LaAlTaNbO8 (P2)

LaAlTaNbO8 was derived from LuTaO4 (P2/c) by replacing 50% of the Lu by Al in an ordered pattern, then replacing Lu by La, then replacing 50% of the Ta by Nb in an ordered pattern.

HSE06: hybrid DFT (VASP), gave the structure
r2SCAN: meta-GGA DFT (VASP), relaxed for itself
SevenNet-l3i5+D3(BJ): machine-learned potential, relaxed for itself
SCAN: meta-GGA DFT (GPAW), at the HSE06 geometry

Computing times, on virtual CPUs of a shared AMD EPYC server
Method | k-points | One run
HSE06 (VASP) | 3×3×3 | not given
r2SCAN (VASP) | 5×4×5 | not given
SCAN (GPAW) | 5×4×5 | 12 min on 8 CPUs
TASK (GPAW) | 5×4×5 | 12 min on 6 CPUs
HSE12 (VASP) | 3×3×3 | not given
HSE06+BSE (VASP) | 5×4×4 | not given
SevenNet-l3i5+D3(BJ) | n/a | under 1 s on 1 CPU
One run is the wall time to compute the 12-atom cell from scratch, at fixed geometry with those k-points, plus any analysis of its bands, orbitals and charges, which differs between methods. Semilocal runs correct the energies, forces and stresses of HSE06 (VASP) and HSE12 (VASP) for a coarse k-mesh, and a single run's time leaves them out. The time of a method with +BSE in its name includes its semilocal bands and screening, but not the run whose gap it borrows.

The HSE06 k-mesh is coarse, which can put its gap about 0.05 eV off.

Method | Band gap (eV) | Formation energy (eV/atom) | Volume per atom (Å³)
HSE06 | 5.11 | −3.060 | 12.06
r2SCAN | 3.92 | −3.218 | 12.11
SevenNet-l3i5+D3(BJ) | n/a | −2.921 | 12.25
SCAN | 4.08 | n/a | n/a

In HSE06 the gap is indirect.

At 0 K, SevenNet-l3i5+D3(BJ) finds it unstable against strain.

The crystal is monoclinic (P2). Its primitive cell in extended XYZ format, in Å:
12
Lattice="4.9339 0 0.1436 0 5.714 0 -0.3498 0 5.1243" pbc="T T T"
O 1.122 0.788 0.348
O 3.446 5.142 4.543
O 3.637 0.788 2.357
O 0.963 5.142 3.287
O 1.025 2.192 2.893
O 3.144 3.381 2.361
O 3.384 2.192 4.937
O 1.615 3.381 0.345
Al -0.262 1.062 3.843
La -0.087 4.534 1.281
Nb 2.205 3.903 3.915
Ta 2.379 1.78 1.353

La has 6 O at 2.26 to 2.49 Å; Ta has 6 O at 1.89 to 2.09 Å; Nb has 6 O at 1.86 to 2.32 Å.